Relaxed structures: Pd

Films of Pd with (0001) faces were cut to different thicknesses. Each has the bulk's composition, and bare surfaces. The in-plane lattice was held at the bulk's, and all atoms relaxed.

The (0001) surface of Pd (P63/mmc), 4.5 Å film, relaxed in PBEsol (VASP):
2
Lattice="2.7333 0 0 -1.3666 2.3671 0 0 0 15.2561" pbc="T T F"
Pd 0 1.578 6.502
Pd 0 0 8.754

The (0001) surface of Pd (P63/mmc), 15.8 Å film, relaxed in PBEsol (VASP):
7
Lattice="2.7333 0 0 -1.3666 2.3671 0 0 0 26.5369" pbc="T T F"
Pd 0 1.578 6.523
Pd 0 0 8.769
Pd 1.367 0.789 11.017
Pd 0 0 13.268
Pd 0 1.578 15.52
Pd 0 0 17.768
Pd 1.367 0.789 20.014
